Relaxed structures: TiTa2Ru4Al

The outermost plane of Al on both faces of a (110) film of TiTa2Ru4Al was replaced by Ga, Ag or Ir. The film has 32 atoms in its cell. They relaxed, at the in-plane lattice that an earlier step gave it.

A (110) film of TiTa2Ru4Al, about 9 Å thick, relaxed in PBEsol:
32
Lattice="12.2361 0 0 0 4.3648 0 0 0 19.5515" pbc="T T F"
Al 6.118 2.182 6.349
Ti 0 2.182 6.45
Ta 3.172 2.182 6.451
Ta 9.064 2.182 6.451
Ru 4.654 0 6.644
Ru 7.582 0 6.644
Ru 1.54 0 6.655
Ru 10.696 0 6.655
Ti 0 0 8.64
Ta 3.114 0 8.646
Ta 9.122 0 8.646
Al 6.118 0 8.717
Ru 1.516 2.182 8.665
Ru 4.607 2.182 8.682
Ru 7.629 2.182 8.682
Ru 10.72 2.182 8.665
Al 6.118 2.182 10.835
Ru 1.516 0 10.887
Ru 4.607 0 10.87
Ru 7.629 0 10.87
Ru 10.72 0 10.887
Ti 0 2.182 10.911
Ta 3.114 2.182 10.905
Ta 9.122 2.182 10.905
Ru 1.54 2.182 12.897
Ru 4.654 2.182 12.908
Ru 7.582 2.182 12.908
Ru 10.696 2.182 12.897
Ti 0 0 13.102
Ta 3.172 0 13.101
Ta 9.064 0 13.101
Al 6.118 0 13.203

A (110) film of TiTa2Ru4Al, about 9 Å thick, with Ga for the outermost Al, relaxed in PBEsol:
32
Lattice="12.2361 0 0 0 4.3648 0 0 0 19.8541" pbc="T T F"
Ga 6.118 2.182 6.382
Ti 0 2.182 6.603
Ta 3.196 2.182 6.603
Ta 9.04 2.182 6.603
Ru 1.55 0 6.805
Ru 4.683 0 6.808
Ru 7.553 0 6.808
Ru 10.686 0 6.805
Ti 0 0 8.787
Ta 3.115 0 8.798
Ta 9.121 0 8.798
Ru 1.519 2.182 8.815
Ru 4.608 2.182 8.833
Ru 7.628 2.182 8.833
Ru 10.717 2.182 8.815
Al 6.118 0 8.891
Ru 1.519 0 11.039
Ru 4.608 0 11.021
Ru 7.628 0 11.021
Ru 10.717 0 11.039
Al 6.118 2.182 10.963
Ti 0 2.182 11.067
Ta 3.115 2.182 11.056
Ta 9.121 2.182 11.056
Ru 1.55 2.182 13.049
Ru 4.683 2.182 13.046
Ru 7.553 2.182 13.046
Ru 10.686 2.182 13.049
Ti 0 0 13.251
Ta 3.196 0 13.251
Ta 9.04 0 13.251
Ga 6.118 0 13.472

A (110) film of TiTa2Ru4Al, about 9 Å thick, with Ag for the outermost Al, relaxed in PBEsol:
32
Lattice="12.2361 0 0 0 4.3648 0 0 0 19.8541" pbc="T T F"
Ag 6.118 2.182 6.173
Ti 0 2.182 6.618
Ta 3.174 2.182 6.613
Ta 9.062 2.182 6.613
Ru 1.536 0 6.798
Ru 4.641 0 6.823
Ru 7.595 0 6.823
Ru 10.7 0 6.798
Ti 0 0 8.795
Ta 3.123 0 8.799
Ta 9.113 0 8.799
Ru 1.515 2.182 8.819
Ru 4.604 2.182 8.845
Ru 7.632 2.182 8.845
Ru 10.721 2.182 8.819
Al 6.118 0 8.877
Ru 1.515 0 11.036
Ru 4.604 0 11.009
Ru 7.632 0 11.009
Ru 10.721 0 11.036
Al 6.118 2.182 10.977
Ti 0 2.182 11.059
Ta 3.123 2.182 11.056
Ta 9.113 2.182 11.056
Ru 4.641 2.182 13.032
Ru 7.595 2.182 13.032
Ru 1.536 2.182 13.056
Ru 10.7 2.182 13.056
Ti 0 0 13.236
Ta 3.174 0 13.241
Ta 9.062 0 13.241
Ag 6.118 0 13.681

A (110) film of TiTa2Ru4Al, about 9 Å thick, with Ir for the outermost Al, relaxed in PBEsol:
32
Lattice="12.2361 0 0 0 4.3648 0 0 0 19.8541" pbc="T T F"
Ti 0 2.182 6.585
Ta 3.218 2.182 6.556
Ir 6.118 2.182 6.624
Ta 9.018 2.182 6.556
Ru 1.565 0 6.788
Ru 4.703 0 6.831
Ru 7.533 0 6.831
Ru 10.671 0 6.788
Ti 0 0 8.782
Ta 3.088 0 8.779
Ta 9.148 0 8.779
Ru 1.514 2.182 8.815
Ru 4.594 2.182 8.825
Ru 7.642 2.182 8.825
Ru 10.722 2.182 8.815
Al 6.118 0 8.917
Al 6.118 2.182 10.937
Ru 1.514 0 11.039
Ru 4.594 0 11.029
Ru 7.642 0 11.029
Ru 10.722 0 11.039
Ti 0 2.182 11.072
Ta 3.088 2.182 11.075
Ta 9.148 2.182 11.075
Ru 4.703 2.182 13.023
Ru 7.533 2.182 13.023
Ru 1.565 2.182 13.066
Ru 10.671 2.182 13.066
Ir 6.118 0 13.23
Ti 0 0 13.269
Ta 3.218 0 13.298
Ta 9.018 0 13.298
